Sr2ZrHfS6 (P-3m1)

This crystal was derived from Sr2ZrTiS6 (P-3m1; itself made from BaTiS3 by substitution) by replacing Ti by Hf.

Method
The geometry is from PBE (GPAW, 550 eV cutoff) under symmetry constraints. Values from the machine-learned potential SevenNet-0 follow a separate relaxation.

Computing times, on virtual CPUs of a shared server
Method | k-points | One run
PBE (GPAW) | 6×6×6 | 4 min on 4 CPUs
SevenNet-0 | n/a | under 1 s on 1 CPU
One run is the wall time to compute the 10-atom cell from scratch, at fixed geometry with those k-points, plus any analysis of its bands, orbitals and charges, which differs between methods.

A machine-learned potential finds that this structure, once disturbed, distorts and gains at least 75 meV per atom. The formation energy's elemental references include the S8 molecule.

Structure
The crystal is trigonal, P-3m1 (No. 164), with a = 6.796 Å, c = 6.254 Å. Its sites are S 6i (0.1711, 0.3422, 0.246); Hf 1a (0, 0, 0); Sr 2d (2/3, 1/3, 0.169); Zr 1b (0, 0, 1/2).

Properties
Property | Method and value
Formation energy (eV/atom) | PBE gives −1.680, SevenNet-0 gives −1.660
Volume per atom (Å³) | PBE gives 25.02, SevenNet-0 gives 25.49

It has no band gap in PBE.

Stability
At 0 K, SevenNet-0 finds it unstable against strain.